Zr4CrN5 (I4/m)

This crystal was modelled from Ti4CrN5 (I4/m; itself made from TiN by substitution) by replacing Ti by Zr.

r2SCAN: meta-GGA DFT (VASP), gave the structure
PBEsol: plane-wave DFT (VASP), relaxed for itself
SevenNet-l3i5: machine-learned potential, relaxed for itself

Computing times, on virtual CPUs of a shared Intel Xeon server
Method | k-points | One run
r2SCAN (VASP) | 9×9×9 | 3.5 min on 16 CPUs
PBEsol (VASP) | 9×9×9 | 2.6 min on 8 CPUs
LAK (VASP) | 9×9×9 | 10 min on 8 CPUs
SevenNet-l3i5 | n/a | 1.3 s on 1 CPU
One run is the wall time to compute the 10-atom cell from scratch, at fixed geometry with those k-points, plus any analysis of its bands, orbitals and charges, which differs between methods.

r2SCAN tends to overstate a metal's moments. The density of states is a broadened average over interpolated bands, and can be 20% or more from the value at the Fermi level itself. The spins were started parallel, and another order may lie lower.

The crystal is tetragonal (I4/m). Its primitive cell in extended XYZ format, in Å:
10
Lattice="-3.5726 3.5726 2.2766 3.5726 -3.5726 2.2766 3.5726 3.5726 -2.2766" pbc="T T T"
N 0.68 5.069 0
N 2.893 -1.497 2.277
N 1.497 2.893 2.277
N 0 0 2.277
N 2.076 0.68 0
Zr 2.125 0.742 2.277
Zr 4.314 1.448 0
Zr -0.742 2.125 2.277
Zr 1.448 2.831 0
Cr 0 0 0

Property | r2SCAN | PBEsol | SevenNet-l3i5
Formation energy (eV/atom) | −1.711 | −1.631 | −1.370
Spin moment per atom (μB) | 0.30 | 0.27 | n/a
Volume per atom (Å³) | 11.62 | 11.31 | 11.72
Bulk modulus (GPa) | n/a | n/a | 212
Density of states at E_F (states/eV per atom) | 0.32 | 0.42 | n/a

It has no band gap in r2SCAN, and the states at the Fermi level are mainly Zr d and Cr d.

At 0 K, SevenNet-l3i5 finds it unstable, with imaginary vibration at the zone centre (down to 129i cm⁻¹).